Computed properties of Mo2RuNi (Pmm2)

The starting structure is that of MoIr (Pmma), with Ir replaced by equal parts of Ru and Ni in one ordered arrangement.

We optimised the atoms and lattice with plane-wave PBEsol in VASP, keeping the symmetry. For comparison we relaxed it with the machine-learned potential MACE-MPA-0.

Computing times, on virtual CPUs of a shared server
Method | k-points | One run
PBEsol (VASP) | 14×9×8 | 88 s on 1 CPU
r2SCAN (VASP) | 14×9×8 | 3.1 min on 2 CPUs
MACE-MPA-0 | n/a | under 1 s on 1 CPU
One run is the wall time to compute the 4-atom cell from scratch, at fixed geometry with those k-points, plus any analysis of its bands, orbitals and charges, which differs between methods.

The properties listed below are for a state with no moment on Ni. The plasma energy is the unscreened one, from the bands' slopes on the Fermi surface, which was sampled on a fine grid of its own, and not on the k-mesh. It is not the plasmon's energy, which is shifted by transitions between bands. Among metals that have been measured, Drude fits to optical data mostly come within 10% of such values for simple and noble metals. They are up to about 40% lower for transition metals and their compounds, and lower still for strongly correlated ones. The mean over directions is a root mean square. The product ρλ of resistivity and mean free path follows from the Fermi surface alone, which was sampled on a fine grid of its own, and not on the k-mesh. It assumes one mean free path λ for all electrons, and gives neither ρ nor λ by itself. The smaller it is, the less resistivity a thin film's or wire's surfaces add. As a guide to real films it is rough: among metals that have been measured, fits to resistivity against thickness match it for some, and are larger for most, at times tenfold. The mean over directions is a harmonic one.

The crystal is orthorhombic (Pmm2). Its primitive cell in JSON:
{"lattice_angstrom": [[2.722, 0.0, 0.0], [0.0, 4.2927, 0.0], [0.0, 0.0, 4.6572]], "species": ["Ni", "Mo", "Mo", "Ru"], "fractional": [[0.5, 0.5, 0.3241], [0.0, 0.0, 0.1812], [0.0, 0.5, 0.8293], [0.5, 0.0, 0.6653]]}

Method | Formation energy (eV/atom) | Volume per atom (Å³) | Drude plasma energy (mean over directions), in eV | Resistivity times mean free path, ρλ (mean over directions), in 10⁻¹⁶ Ω m²
PBEsol | 0.019 | 13.60 | 5.57 | 6.88
MACE-MPA-0 | 0.024 | 13.99 | n/a | n/a

It has no band gap in PBEsol, and the states at the Fermi level are mainly Mo d, Ni d and Ru d.

At 0 K, PBEsol finds no imaginary vibration at the zone centre.